Computed properties of Pb4Sn3S6Se (Cm)

The starting structure is that of PbS (R3m), with 3/7 of the Pb replaced by Sn and 1/7 of the S replaced by Se in one ordered arrangement.

Method
HSE06: hybrid DFT (VASP), gave the structure
r2SCAN: meta-GGA DFT (VASP), relaxed for itself
PET-OMAD-S: machine-learned potential, relaxed for itself

Computing times, on virtual CPUs of a shared AMD EPYC server
Method | k-points | One run
HSE06 (VASP) | 3×3×1 | 5.3 min on 16 CPUs
r2SCAN (VASP) | 6×6×2 | 3.5 min on 12 CPUs
r2SCAN+rVV10 (VASP) | 6×6×2 | 7.3 min on 2 CPUs
PET-OMAD-S | n/a | under 1 s on 1 CPU
One run is the wall time to compute the 14-atom cell from scratch, at fixed geometry with those k-points, plus any analysis of its bands, orbitals and charges, which differs between methods. Semilocal runs correct the energies, forces and stresses of HSE06 (VASP) for a coarse k-mesh, and a single run's time leaves them out.

Spin-orbit coupling is left out of the properties listed below, though the crystal holds Pb. The formation energy's elemental references include the S8 molecule. The HSE06 k-mesh is coarse, which can put its gap about 0.1 eV off.

Structure
The crystal is monoclinic (Cm). Its primitive cell in POSCAR format:
Pb4Sn3S6Se
1.0
-2.0943 0.7732 -6.9922
2.0943 0.7732 -6.9922
0 -12.6301 0.1036
S Se Sn Pb
6 1 3 4
Direct
0.6186 0.6186 0.0805
0.3429 0.3429 0.9331
0.0495 0.0495 0.8017
0.7639 0.7639 0.6541
0.4791 0.4791 0.5029
0.9059 0.9059 0.2279
0.1936 0.1936 0.3602
0.9903 0.9903 0.9959
0.8534 0.8534 0.424
0.5591 0.5591 0.2786
0.7052 0.7052 0.8588
0.4125 0.4125 0.7135
0.1283 0.1283 0.5726
0.2757 0.2757 0.1407

Stability
At 0 K, PET-OMAD-S finds no imaginary vibration in a supercell of 56 atoms.

Properties
Property | HSE06 | r2SCAN | PET-OMAD-S
Band gap (eV) | 0.44 | 0.37 | n/a
Formation energy (eV/atom) | −0.465 | −0.554 | −0.508
Volume per atom (Å³) | 26.40 | 26.52 | 25.20
Bulk modulus (GPa) | n/a | n/a | 51
Harmonic-mean electron mass (m_e) | n/a | 0.219 | n/a
Harmonic-mean hole mass (m_e) | n/a | 0.17 | n/a

In HSE06 the gap is direct.